Relaxed structures: InGa6As7

One point defect at a time was put into InGa6As7: Ga vacancy (site 1 of 6); Ga vacancy (site 4 of 6); As vacancy (site 6 of 7). The perfect cell has 42 atoms. Its lattice was held, and the atoms relaxed.

InGa6As7 (R3m), relaxed in r2SCAN+D3(BJ):
{"group": "R3m", "cell": {"a": 4.032, "c": 69.242}, "sites": [["As", "3a", 0, 0, 0.0382], ["As", "3a", 0, 0, 0.1786], ["As", "3a", 0, 0, 0.3186], ["As", "3a", 0, 0, 0.4651], ["As", "3a", 0, 0, 0.6055], ["As", "3a", 0, 0, 0.7517], ["As", "3a", 0, 0, 0.892], ["Ga", "3a", 0, 0, 0.1433], ["Ga", "3a", 0, 0, 0.2836], ["Ga", "3a", 0, 0, 0.4299], ["Ga", "3a", 0, 0, 0.5702], ["Ga", "3a", 0, 0, 0.7164], ["Ga", "3a", 0, 0, 0.8567], ["In", "3a", 0, 0, 0.0004]]}

A neutral Ga vacancy (site 1 of 6) in InGa6As7 (R3m), 42-atom cell, spin-polarized, relaxed in r2SCAN:
41
Lattice="6.0775 -3.5088 0 0 7.0176 0 -2.0258 1.1696 23.1898" pbc="T T T"
As 4.057 -2.343 0.967
As 2.044 1.153 0.97
As 0.023 4.671 0.97
Ga 4.064 -2.347 3.412
Ga 2.033 1.168 3.414
Ga 0.005 4.673 3.414
As 2.034 -1.175 4.23
As 0.007 2.335 4.237
As 4.059 2.335 4.237
Ga 2.029 -1.172 6.699
Ga 0.004 2.336 6.704
Ga 4.056 2.337 6.704
As 0.004 -0.002 7.52
As 4.055 -0.002 7.515
As 2.029 3.507 7.515
Ga 0 0 9.994
Ga 4.052 0 9.988
Ga 2.026 3.509 9.988
As 4.048 -2.337 10.799
As 2.029 1.171 10.799
As 0.001 4.675 10.799
Ga 4.045 -2.335 13.279
Ga 2.022 1.171 13.279
Ga -0.003 4.681 13.279
As 2.011 -1.161 14.083
As -0.005 2.332 14.075
As 4.056 2.347 14.075
Ga 1.977 -1.141 16.584
Ga -0.012 2.305 16.568
Ga 4.075 2.367 16.568
As 4.043 0.009 17.303
As 2.014 3.512 17.303
As -0.02 0.012 17.468
Ga 4.055 0.034 19.785
Ga 1.998 3.489 19.785
As 4.135 -2.387 20.416
As 1.889 1.076 20.418
As 0.013 4.844 20.418
In -2.008 1.159 23.035
In 2.047 1.164 23.024
In 0.015 4.663 23.024

A neutral Ga vacancy (site 1 of 6) in InGa6As7 (R3m), 42-atom cell, spin-polarized, relaxed in PBEsol (doubtful: it relaxed to a cell whose proportions differ from the given one's by over 8%):
41
Lattice="6.0693 -3.5041 0 0 7.0082 0 -2.0231 1.168 23.1411" pbc="T T T"
As 4.048 -2.337 0.938
As 2.024 1.166 0.94
As 0.002 4.672 0.94
Ga 4.05 -2.338 3.386
Ga 2.022 1.174 3.388
Ga -0.006 4.67 3.388
As 2.022 -1.168 4.205
As -0.001 2.336 4.217
As 4.046 2.337 4.217
Ga 2.021 -1.167 6.679
Ga -0.001 2.336 6.687
Ga 4.046 2.337 6.687
As 0 0 7.506
As 4.044 0 7.5
As 2.022 3.506 7.5
Ga -0.001 0 9.985
Ga 4.045 0 9.976
Ga 2.022 3.505 9.976
As 4.042 -2.334 10.79
As 2.026 1.17 10.79
As 0 4.668 10.79
Ga 4.044 -2.335 13.274
Ga 2.025 1.17 13.273
Ga 0 4.669 13.273
As 2.011 -1.161 14.075
As 0.001 2.323 14.075
As 4.058 2.342 14.075
Ga 1.976 -1.141 16.571
Ga 0.001 2.28 16.57
Ga 4.096 2.363 16.57
As 4.048 -0.001 17.286
As 2.025 3.503 17.286
As 0 0 17.536
Ga 4.046 -0.001 19.777
Ga 2.023 3.505 19.777
As 4.25 -2.454 20.315
As 1.821 1.052 20.317
As 0 4.905 20.317
In 4.051 -2.339 22.925
In 2.02 1.166 22.925
In 0.001 4.676 22.925

A neutral Ga vacancy (site 1 of 6) in InGa6As7 (R3m), 42-atom cell, spin-polarized, relaxed in r2SCAN+D3(BJ):
41
Lattice="6.0473 -3.4914 0 0 6.9828 0 -2.0158 1.1638 23.0806" pbc="T T T"
As 4.048 -2.337 0.957
As 2.035 1.145 0.964
As 0.026 4.648 0.964
Ga 4.046 -2.336 3.393
Ga 2.024 1.162 3.398
Ga 0.006 4.649 3.398
As 2.026 -1.17 4.209
As 0.008 2.323 4.217
As 4.04 2.323 4.217
Ga 2.019 -1.166 6.669
Ga 0.003 2.325 6.674
Ga 4.035 2.326 6.674
As 0.003 -0.002 7.486
As 4.034 -0.002 7.482
As 2.018 3.49 7.482
Ga 4.029 0.001 9.944
Ga 2.014 3.493 9.944
Ga -0.003 0.001 9.951
As 4.025 -2.324 10.752
As 2.016 1.166 10.752
As -0.002 4.654 10.752
Ga 4.019 -2.32 13.222
Ga 2.008 1.169 13.222
Ga -0.008 4.66 13.222
As 1.995 -1.152 14.023
As -0.01 2.322 14.013
As 4.032 2.339 14.013
Ga 1.954 -1.128 16.512
Ga -0.018 2.288 16.495
Ga 4.057 2.363 16.495
As 4.018 0.012 17.219
As 1.998 3.497 17.219
As -0.027 0.015 17.422
Ga 4.036 0.019 19.689
Ga 2.001 3.477 19.689
As 4.16 -2.402 20.293
As 1.871 1.065 20.311
As 0.013 4.83 20.311
In -1.991 1.15 22.9
In 2.038 1.156 22.905
In 0.018 4.64 22.905

A neutral Ga vacancy (site 4 of 6) in InGa6As7 (R3m), 42-atom cell, spin-polarized, relaxed in r2SCAN:
41
Lattice="6.0775 -3.5088 0 0 7.0176 0 -2.0258 1.1696 23.1898" pbc="T T T"
As 4.049 -2.338 1.051
As 2.03 1.171 1.051
As 0.001 4.674 1.051
Ga 4.06 -2.344 3.516
Ga 2.034 1.167 3.516
Ga 0.006 4.673 3.516
As 2.025 -1.169 4.31
As 0.008 2.324 4.317
As 4.069 2.34 4.317
Ga 1.995 -1.152 6.802
Ga 0.012 2.281 6.812
Ga 4.108 2.358 6.812
As 4.062 -0.008 7.532
As 2.038 3.504 7.532
As 0.018 -0.01 7.727
Ga 4.046 -0.009 10.005
Ga 2.03 3.518 10.005
As 4.159 -2.401 10.683
As 1.926 1.123 10.674
As -0.009 4.788 10.674
Ga 4.047 -2.337 13.124
Ga 2.003 1.169 13.121
Ga -0.011 4.698 13.121
As 2.014 -1.163 13.968
As -0.012 2.346 13.965
As 4.04 2.346 13.965
Ga 2.023 -1.168 16.425
Ga -0.006 2.348 16.423
Ga 4.042 2.34 16.423
As -0.006 0.004 17.239
As 4.046 0.003 17.248
As 2.021 3.512 17.248
Ga -0.004 0.002 19.704
Ga 4.049 0.001 19.711
Ga 2.024 3.511 19.711
As 4.05 -2.338 20.532
As 2.022 1.171 20.526
As -0.003 4.681 20.526
In -2.025 1.169 23.182
In 2.026 1.169 23.172
In 0.001 4.678 23.172

A neutral Ga vacancy (site 4 of 6) in InGa6As7 (R3m), 42-atom cell, spin-polarized, relaxed in PBEsol (doubtful):
41
Lattice="6.0693 -3.5041 0 0 7.0082 0 -2.0231 1.168 23.1411" pbc="T T T"
As 4.041 -2.333 1.063
As 2.027 1.171 1.062
As -0.001 4.667 1.062
Ga 4.045 -2.335 3.534
Ga 2.028 1.17 3.534
Ga 0 4.667 3.534
As 2.012 -1.162 4.337
As 0.002 2.321 4.34
As 4.06 2.342 4.34
Ga 1.969 -1.137 6.835
Ga 0.005 2.266 6.838
Ga 4.109 2.367 6.838
As 4.05 -0.003 7.537
As 2.028 3.502 7.537
As 0.006 -0.004 7.834
Ga 4.044 -0.004 10.023
Ga 2.025 3.508 10.023
As 4.218 -2.435 10.609
As 1.855 1.076 10.606
As -0.004 4.864 10.606
Ga 4.053 -2.34 13.057
Ga 2.006 1.163 13.055
Ga -0.004 4.69 13.055
As 2.022 -1.168 13.906
As -0.004 2.342 13.905
As 4.039 2.337 13.905
Ga 2.028 -1.171 16.363
Ga -0.001 2.344 16.362
Ga 4.039 2.333 16.362
As -0.001 0.001 17.179
As 4.045 0 17.194
As 2.023 3.505 17.194
Ga -0.002 0.001 19.644
Ga 4.046 -0.002 19.655
Ga 2.025 3.505 19.655
As 4.048 -2.337 20.484
As 2.022 1.167 20.475
As 0.001 4.674 20.475
In 4.045 -2.336 23.128
In 2.021 1.168 23.113
In -0.001 4.674 23.113

A neutral Ga vacancy (site 4 of 6) in InGa6As7 (R3m), 42-atom cell, spin-polarized, relaxed in r2SCAN+D3(BJ):
41
Lattice="6.0473 -3.4914 0 0 6.9828 0 -2.0158 1.1638 23.0806" pbc="T T T"
As 4.027 -2.325 1.052
As 2.019 1.166 1.052
As -0.001 4.651 1.052
Ga 4.031 -2.327 3.505
Ga 2.019 1.165 3.505
Ga 0 4.652 3.505
As 2.006 -1.158 4.3
As 0.001 2.315 4.301
As 4.043 2.333 4.301
Ga 1.969 -1.137 6.782
Ga 0.002 2.269 6.783
Ga 4.083 2.355 6.783
As 4.033 -0.001 7.495
As 2.018 3.49 7.495
As 0.002 -0.001 7.728
Ga 4.03 -0.002 9.954
Ga 2.017 3.493 9.954
As 4.142 -2.392 10.622
As 1.905 1.102 10.62
As -0.002 4.782 10.62
Ga 4.043 -2.334 13.059
Ga 2.003 1.157 13.057
Ga -0.001 4.669 13.057
As 2.016 -1.164 13.897
As -0.001 2.33 13.897
As 4.029 2.327 13.897
Ga 2.02 -1.166 16.343
Ga 0 2.333 16.343
Ga 4.027 2.325 16.343
As -0.001 0 17.154
As 4.031 0 17.164
As 2.016 3.492 17.164
Ga -0.002 0.001 19.606
Ga 4.031 -0.001 19.613
Ga 2.016 3.493 19.613
As 4.032 -2.328 20.433
As 2.014 1.164 20.425
As -0.001 4.657 20.425
In 4.031 -2.327 23.067
In 2.015 1.164 23.056
In -0.001 4.656 23.056

A neutral As vacancy (site 6 of 7) in InGa6As7 (R3m), 42-atom cell, relaxed in r2SCAN:
41
Lattice="6.0775 -3.5088 0 0 7.0176 0 -2.0258 1.1696 23.1898" pbc="T T T"
In 2.195 3.462 -0.001
In 4.077 0.022 0.065
In 0.174 0.125 0.127
As 0.116 4.703 0.953
As 4.146 -2.33 1.134
As 2.202 1.248 1.324
Ga 0.403 4.509 3.31
Ga 4.087 4.48 3.609
Ga 2.403 1.415 3.902
As 2.124 -1.097 4.271
As 0.032 2.312 4.263
Ga 3.781 2.29 6.302
Ga -0.157 2.348 6.693
Ga 1.871 5.815 6.692
As -0.232 6.963 7.33
As 3.889 0.027 7.428
As 1.897 3.474 7.447
Ga -0.144 6.98 9.827
Ga 3.95 0.02 9.891
Ga 1.956 3.478 9.908
As 1.901 1.138 10.694
As -0.082 4.663 10.7
As 3.964 4.683 10.703
Ga 1.957 1.158 13.168
Ga -0.051 4.677 13.171
Ga 4.003 4.68 13.176
As -0.048 2.342 14.005
As 3.999 2.334 13.98
As 1.978 5.843 14
Ga 2.016 -1.164 16.471
Ga -0.007 2.349 16.478
Ga 4.041 2.345 16.456
As -0.008 0.006 17.286
As 4.045 0.01 17.288
As 2.033 3.518 17.297
Ga 0.027 0.027 19.76
Ga 4.078 0.01 19.762
Ga 2.078 3.528 19.775
As 4.108 -2.306 20.628
As 2.055 1.184 20.589
As 0.041 4.69 20.552

A neutral As vacancy (site 6 of 7) in InGa6As7 (R3m), 42-atom cell, relaxed in PBEsol (doubtful: it relaxed to a cell whose proportions differ from the given one's by over 8%):
41
Lattice="6.0693 -3.5041 0 0 7.0082 0 -2.0231 1.168 23.1411" pbc="T T T"
In 2.189 3.438 0.011
In 4.056 -0.001 0.078
In 0.141 0.107 0.13
As 0.103 4.677 0.95
As 4.123 -2.349 1.175
As 2.175 1.221 1.326
Ga 0.343 4.511 3.327
Ga 4.061 4.399 3.658
Ga 2.431 1.42 3.877
As 2.121 -1.096 4.245
As 0.037 2.274 4.237
Ga 3.807 2.328 6.261
Ga -0.145 2.364 6.663
Ga 1.876 5.832 6.666
As -0.22 6.978 7.313
As 3.895 0.06 7.386
As 1.911 3.489 7.413
Ga -0.136 6.983 9.803
Ga 3.955 0.038 9.852
Ga 1.967 3.484 9.876
As 1.907 1.147 10.662
As -0.07 4.666 10.667
As 3.967 4.694 10.671
Ga 1.96 1.163 13.137
Ga -0.044 4.675 13.139
Ga 4.002 4.682 13.144
As 3.998 2.337 13.944
As -0.043 2.344 13.974
As 1.979 5.84 13.97
Ga -0.006 2.345 16.447
Ga 4.036 2.342 16.42
Ga 2.014 5.845 16.441
As 4.039 0.01 17.255
As 2.03 3.51 17.267
As -0.009 7.013 17.253
Ga 0.023 0.02 19.727
Ga 4.067 0.005 19.728
Ga 2.071 3.514 19.746
As 0.036 4.677 20.519
As 4.096 -2.309 20.592
As 2.046 1.171 20.559

A neutral As vacancy (site 6 of 7) in InGa6As7 (R3m), 42-atom cell, relaxed in r2SCAN+D3(BJ):
41
Lattice="6.0473 -3.4914 0 0 6.9828 0 -2.0158 1.1638 23.0806" pbc="T T T"
In 2.187 3.446 0.001
In 4.053 0.017 0.069
In 0.17 0.129 0.128
As 0.112 4.681 0.95
As 4.124 -2.322 1.149
As 2.19 1.243 1.329
Ga 0.384 4.494 3.303
Ga 4.067 4.423 3.616
Ga 2.401 1.411 3.885
As 0.033 2.295 4.241
As 2.118 -1.094 4.25
Ga 3.766 2.285 6.244
Ga -0.155 2.34 6.661
Ga 1.862 5.79 6.661
As -0.234 6.93 7.289
As 3.871 0.037 7.386
As 1.894 3.457 7.406
Ga 3.932 0.024 9.839
Ga -0.144 6.945 9.775
Ga 1.95 3.461 9.857
As 1.891 1.132 10.639
As -0.079 4.64 10.646
As 3.946 4.663 10.649
Ga 1.947 1.152 13.103
Ga -0.049 4.654 13.106
Ga 3.983 4.658 13.111
As -0.047 2.331 13.938
As 3.979 2.322 13.911
As 1.968 5.814 13.933
Ga 2.006 -1.158 16.393
Ga -0.006 2.338 16.4
Ga 4.02 2.334 16.376
As -0.009 0.006 17.204
As 4.024 0.011 17.207
As 2.023 3.5 17.218
Ga 0.026 0.027 19.668
Ga 4.056 0.01 19.669
Ga 2.068 3.51 19.686
As 4.087 -2.293 20.534
As 2.043 1.177 20.496
As 0.039 4.667 20.458
